Li2ThBr2I4 (C2/m)

This crystal was modelled from Cs2ThBr2I4 (C2/m) by replacing Cs by Li.

We optimised the atoms and lattice with plane-wave r2SCAN in our DFT code, keeping the symmetry. We then ran the hybrid HSE06 (our DFT code) on the result. For comparison we relaxed it with PBEsol (our DFT code).

Computing times, on virtual CPUs of a shared AMD EPYC server
Method | k-points | One run
r2SCAN (our DFT code) | 4×4×5 | 82 s on 1 CPU
PBEsol (our DFT code) | 4×4×5 | 52 s on 1 CPU
r2SCAN+D3(BJ)-ATM+SOC (our DFT code) | 4×4×5 | 47 s on 4 CPUs
TASK (VASP) | 4×4×5 | not given
HSE06 (our DFT code) | 3×3×3 | 39 s on 2 CPUs
DD-r2SCANH+SOC (our DFT code) | 3×3×3 | 3.2 min on 8 CPUs
One run is the wall time to compute the 9-atom cell from scratch, at fixed geometry with those k-points, plus any analysis of its bands, orbitals and charges, which differs between methods. One run of DD-r2SCANH+SOC (our DFT code) leaves out the run for its permittivity.

An atom moved by 2.5 Å as the cell relaxed, so its bonds may not be those that it was built with. The cell's proportions changed by 81% as it relaxed. A machine-learned potential finds that this structure, once disturbed, distorts and gains at least 33 meV per atom. Spin-orbit coupling is left out of the properties listed below, though the crystal holds I and Th. The formation energy's elemental references include the Br2 molecule and the I2 molecule.

{"space_group": "C2/m (No. 12)", "abc_angstrom": [13.543, 8.331, 7.197], "angles": [90, 111.17, 90], "sites": [["Br", "4i", 0.8108, 0, 0.0826], ["I", "8j", 0.0961, 0.2547, 0.3266], ["Li", "4i", 0.217, 0, 0.5877], ["Th", "2a", 0, 0, 0]]}

At 0 K, r2SCAN finds a vibration that is very soft or unstable.

Property | Method and value
Band gap (eV) | r2SCAN gives 3.50, HSE06 gives 4.02, PBEsol gives 3.10
Formation energy (eV/atom) | r2SCAN gives −1.670, PBEsol gives −1.496
Volume per atom (Å³) | r2SCAN gives 42.07, PBEsol gives 39.90
Mean static permittivity | PBEsol gives 8.2
Mean electronic permittivity | r2SCAN gives 3.23, PBEsol gives 3.61

In r2SCAN the gap is nearly direct; the valence edge is mainly I p; the conduction edge is mainly Th f. The hybrid DD-r2SCANH+SOC in our DFT code disagrees on the band gap, giving 5.24 eV.